Relaxed structures: Li2PtSb

One point defect at a time was put into Li2PtSb: Sb vacancy; Pt vacancy; Li-on-Pt antisite. The perfect cell has 32 atoms. Its lattice was held, and the atoms relaxed.

A neutral Sb vacancy in Li2PtSb (F-43m), 32-atom cell, relaxed in PBE (VASP):
{"group": "F-43m", "cell": {"a": 12.711}, "sites": [["Li", "4c", 0.25, 0.25, 0.25], ["Li", "4d", 0.25, 0.25, 0.75], ["Li", "16e", 0.0842, 0.0842, 0.9158], ["Li", "16e", 0.1271, 0.1271, 0.3729], ["Li", "24f", 0, 0, 0.2556], ["Pt", "16e", 0.1223, 0.1223, 0.6223], ["Pt", "16e", 0.1316, 0.1316, 0.1316], ["Sb", "4b", 0, 0, 0.5], ["Sb", "24g", 0.0079, 0.25, 0.75]]}

A neutral Pt vacancy in Li2PtSb (F-43m), 32-atom cell, relaxed in PBE (VASP):
{"group": "F-43m", "cell": {"a": 12.711}, "sites": [["Li", "4a", 0, 0, 0], ["Li", "4b", 0, 0, 0.5], ["Li", "16e", 0.1229, 0.1229, 0.3771], ["Li", "16e", 0.1277, 0.1277, 0.8723], ["Li", "24g", 0.0054, 0.25, 0.25], ["Pt", "4c", 0.25, 0.25, 0.25], ["Pt", "24f", 0, 0, 0.2491], ["Sb", "16e", 0.1242, 0.1242, 0.1242], ["Sb", "16e", 0.1249, 0.1249, 0.6249]]}

A neutral Li-on-Pt antisite in Li2PtSb (F-43m), 32-atom cell, relaxed in PBE (VASP):
{"group": "F-43m", "cell": {"a": 12.711}, "sites": [["Li", "4a", 0, 0, 0], ["Li", "4b", 0, 0, 0.5], ["Li", "4d", 0.25, 0.25, 0.75], ["Li", "16e", 0.1216, 0.1216, 0.8784], ["Li", "16e", 0.1236, 0.1236, 0.3764], ["Li", "24g", 0.0034, 0.25, 0.25], ["Pt", "4c", 0.25, 0.25, 0.25], ["Pt", "24f", 0, 0, 0.2485], ["Sb", "16e", 0.1244, 0.1244, 0.6244], ["Sb", "16e", 0.1246, 0.1246, 0.1246]]}
